Computed properties of Pb2ZrTiO6 (P4/mmm)

Pb2ZrTiO6 was derived from Ba2ZrTiO6 (P4/mmm; itself made from BaZrO3 by substitution) by replacing Ba by Pb.

Method
We optimised the atoms and lattice with plane-wave PBEsol in our DFT code, keeping the symmetry. We then ran the hybrid PBE0 (our DFT code) on the result. For comparison we relaxed it with the machine-learned potential MACE-MPA-0.

Computing times, on virtual CPUs of a shared Intel Xeon (Granite Rapids) server
Method | k-points | One run
PBEsol (our DFT code) | 4×4×6 | 12 s on 1 CPU
mBJ (VASP) | 4×4×6 | not given
PBE0 (our DFT code) | 2×2×3 | 60 s on 1 CPU
MACE-MPA-0 | n/a | under 1 s on 1 CPU
One run is the wall time to compute the 10-atom cell from scratch, at fixed geometry with those k-points, plus any analysis of its bands, orbitals and charges, which differs between methods.

A machine-learned potential finds that this structure, once disturbed, distorts and gains at least 48 meV per atom. Spin-orbit coupling is left out of the properties listed below, though the crystal holds Pb.

Structure
data_Pb2ZrTiO6
_symmetry_space_group_name_H-M 'P4/mmm'
_symmetry_Int_Tables_number 123
_cell_length_a 5.682
_cell_length_b 5.682
_cell_length_c 4.059
_cell_angle_alpha 90
_cell_angle_beta 90
_cell_angle_gamma 90
loop_
_atom_site_label
_atom_site_fract_x
_atom_site_fract_y
_atom_site_fract_z
O1 0 0 0
O2 0.2416 0.2416 0.5
O3 0.5 0.5 0
Ti1 0 0 0.5
Zr1 0.5 0.5 0.5
Pb1 0 0.5 0

Properties
Band gap (eV): PBEsol gives 2.20, PBE0 gives 4.02
Formation energy (eV/atom): PBEsol gives −2.414, MACE-MPA-0 gives −2.475
Volume per atom (Å³): PBEsol gives 13.10, MACE-MPA-0 gives 13.70
Bulk modulus (GPa): PBEsol gives 179, MACE-MPA-0 gives 166
Harmonic-mean electron mass (m_e): PBEsol gives 0.267
Harmonic-mean hole mass (m_e): PBEsol gives 0.43

In PBEsol the gap is direct; the valence edge is mainly O p and Pb s; the conduction edge is mainly Pb p.

Experiment
A sample of this composition has been made, with a cell that fits P4mm (Frantti et al., 2000).

Stability
At 0 K, PBEsol finds it unstable, with imaginary vibration at the zone centre (down to 257i cm⁻¹).